Computed properties of Mg2Ge2PBiAs2 (C2)

This crystal was built from Mg2Ge2PAs3 (C2) by replacing 33.3% of the As by Bi in an ordered pattern.

Structure relaxed by r2SCAN in our DFT code. Also run on that structure: the hybrid HSE06 (our DFT code). Relaxed separately: PBEsol (our DFT code).

Computing times, on virtual CPUs of a shared AMD EPYC server
Method | k-points | One run
r2SCAN (our DFT code) | 5×5×5 | 90 s on 1 CPU
r2SCAN (VASP) | 5×5×5 | not given
PBEsol (our DFT code) | 5×5×5 | 54 s on 1 CPU
LMBJ (VASP) | 5×5×5 | not given
MS2 (GPAW) | 5×5×5 | not given
HSE06 (our DFT code) | 3×3×3 | 64 s on 1 CPU
sX-LDA (VASP) | 3×3×3 | not given
One run is the wall time to compute the 8-atom cell from scratch, at fixed geometry with those k-points, plus any analysis of its bands, orbitals and charges, which differs between methods.

Spin-orbit coupling is left out of the properties listed below, though the crystal holds Bi. The formation energy's elemental references include orthorhombic P.

{"space_group": "C2 (No. 5)", "abc_angstrom": [12.661, 6.029, 6.128], "angles": [90, 117.26, 90], "sites": [["Mg", "4c", 0.1362, 0.0192, 0.8516], ["P", "2b", 0, 0.264, 0.5], ["Ge", "4c", 0.126, 0.4719, 0.3921], ["Bi", "2a", 0, 0.7331, 0], ["As", "4c", 0.2482, 0.2298, 0.278]]}

Property | Method and value
Band gap (eV) | r2SCAN gives 0.82, HSE06 gives 1.07, PBEsol gives 0.38
Formation energy (eV/atom) | r2SCAN gives −0.249, PBEsol gives −0.148
Volume per atom (Å³) | r2SCAN gives 25.99, PBEsol gives 25.81
Bulk modulus (GPa) | PBEsol gives 51
Harmonic-mean electron mass (m_e) | r2SCAN gives 0.091, PBEsol gives 0.054
Harmonic-mean hole mass (m_e) | r2SCAN gives 0.16, PBEsol gives 0.10

In r2SCAN the gap is direct; the valence edge is mainly As p and Bi p.

At 0 K, PBEsol finds no imaginary vibration at the zone centre. Its r2SCAN energy of mixing from Mg2Ge2PAs3 and Mg2Ge2PBi3 in the C2 structure is +15 meV/atom.